Relaxed structures: MoSeS

One point defect at a time was put into MoSeS: S-on-Mo antisite (next to 6 Se); S interstitial. The perfect cell has 36 atoms. Its lattice was held, and the atoms relaxed.

A neutral S-on-Mo antisite (next to 6 Se) in MoSeS (P-3m1), 36-atom cell, relaxed in r2SCAN+D3(BJ) (VASP):
{"group": "P31m", "cell": {"a": 5.6, "c": 25.34}, "sites": [["Mo", "1a", 0, 0, 0.8795], ["Mo", "2b", "1/3", "2/3", 0.3782], ["Mo", "2b", "1/3", "2/3", 0.8795], ["Mo", "3c", 0, 0.3332, 0.1191], ["Mo", "3c", 0, 0.3336, 0.6314], ["S", "1a", 0, 0, 0.0586], ["S", "1a", 0, 0, 0.18], ["S", "1a", 0, 0, 0.3366], ["S", "2b", "1/3", "2/3", 0.0585], ["S", "2b", "1/3", "2/3", 0.1794], ["S", "3c", 0, 0.3333, 0.819], ["S", "3c", 0, 0.3333, 0.94], ["Se", "1a", 0, 0, 0.5652], ["Se", "1a", 0, 0, 0.6977], ["Se", "2b", "1/3", "2/3", 0.565], ["Se", "2b", "1/3", "2/3", 0.6977], ["Se", "3c", 0, 0.3301, 0.4419], ["Se", "3c", 0, 0.3711, 0.3039]]}

A neutral S-on-Mo antisite (next to 6 Se) in MoSeS (P-3m1), 36-atom cell, relaxed in rev-vdW-DF2 (VASP):
{"group": "P31m", "cell": {"a": 5.598, "c": 25.403}, "sites": [["Mo", "1a", 0, 0, 0.8795], ["Mo", "2b", "1/3", "2/3", 0.3778], ["Mo", "2b", "1/3", "2/3", 0.8795], ["Mo", "3c", 0, 0.3331, 0.1191], ["Mo", "3c", 0, 0.3337, 0.6313], ["S", "1a", 0, 0, 0.0582], ["S", "1a", 0, 0, 0.1805], ["S", "1a", 0, 0, 0.3394], ["S", "2b", "1/3", "2/3", 0.0582], ["S", "2b", "1/3", "2/3", 0.1799], ["S", "3c", 0, 0.3333, 0.8185], ["S", "3c", 0, "1/3", 0.9404], ["Se", "1a", 0, 0, 0.5644], ["Se", "1a", 0, 0, 0.6982], ["Se", "2b", "1/3", "2/3", 0.5641], ["Se", "2b", "1/3", "2/3", 0.6983], ["Se", "3c", 0, 0.3273, 0.4425], ["Se", "3c", 0, 0.3717, 0.303]]}

A neutral S interstitial in MoSeS (P-3m1), 36-atom cell, relaxed in r2SCAN+D3(BJ) (VASP):
37
Lattice="4.8495 0 2.7999 4.8495 0 -2.7999 0 25.3404 0" pbc="T T T"
Mo 3.341 22.415 -1.799
Mo 6.573 22.414 -1.799
Se 6.703 14.708 -1.711
Se 3.458 14.832 -1.717
Se 3.46 18.056 -1.716
Se 6.695 18.1 -1.715
Se 4.233 12.417 -1.295
Se 4.659 7.209 -1.062
S 4.648 10.266 -1.069
Mo 4.777 2.859 -0.981
S 1.729 20.891 -0.864
S 4.959 20.89 -0.864
S 8.194 20.891 -0.862
S 1.72 23.936 -0.868
S 4.954 23.936 -0.868
S 8.187 23.936 -0.868
Mo 1.808 16.416 -0.755
Mo 5.119 16.414 -0.758
Mo 1.457 8.869 0.775
Mo 4.65 8.868 0.846
Mo 7.848 8.854 0.779
S 1.547 1.337 0.888
S 4.78 1.337 0.889
S 8.013 1.337 0.888
S 1.539 4.382 0.884
S 4.773 4.382 0.883
S 8.007 4.383 0.884
Mo 4.957 22.414 1.001
Se 5.085 14.707 1.089
Se 5.079 18.1 1.084
Se 3.038 7.179 1.73
Se 6.266 7.179 1.738
Se 3.032 10.582 1.742
Se 6.274 10.582 1.726
Mo 3.16 2.86 1.82
Mo 6.394 2.86 1.819
Mo 3.467 16.417 1.973

A neutral S interstitial in MoSeS (P-3m1), 36-atom cell, relaxed in rev-vdW-DF2 (VASP):
37
Lattice="4.8484 0 2.7992 4.8484 0 -2.7992 0 25.403 0" pbc="T T T"
Mo 3.336 22.475 -1.801
Mo 6.568 22.473 -1.8
Se 6.686 14.736 -1.716
Se 3.443 14.878 -1.724
Se 3.447 18.124 -1.722
Se 6.681 18.179 -1.721
Se 4.202 12.478 -1.311
Se 4.674 7.197 -1.054
S 4.666 10.278 -1.058
Mo 4.779 2.86 -0.978
S 1.725 20.935 -0.866
S 4.954 20.934 -0.866
S 8.188 20.935 -0.864
S 1.716 24.01 -0.869
S 4.95 24.01 -0.869
S 8.181 24.01 -0.87
Mo 1.788 16.47 -0.756
Mo 5.112 16.469 -0.761
Mo 1.476 8.875 0.781
Mo 7.859 8.863 0.785
S 1.55 1.324 0.89
S 4.782 1.323 0.891
S 8.014 1.323 0.89
S 1.542 4.398 0.886
S 4.775 4.398 0.885
S 8.009 4.4 0.886
Mo 4.664 8.875 0.858
Mo 4.952 22.473 0.998
Se 5.07 14.735 1.08
Se 5.065 18.179 1.078
Se 3.052 7.163 1.738
Se 6.281 7.163 1.745
Se 6.289 10.614 1.734
Mo 3.163 2.861 1.821
Mo 6.395 2.861 1.821
Se 3.049 10.614 1.75
Mo 3.454 16.471 1.957
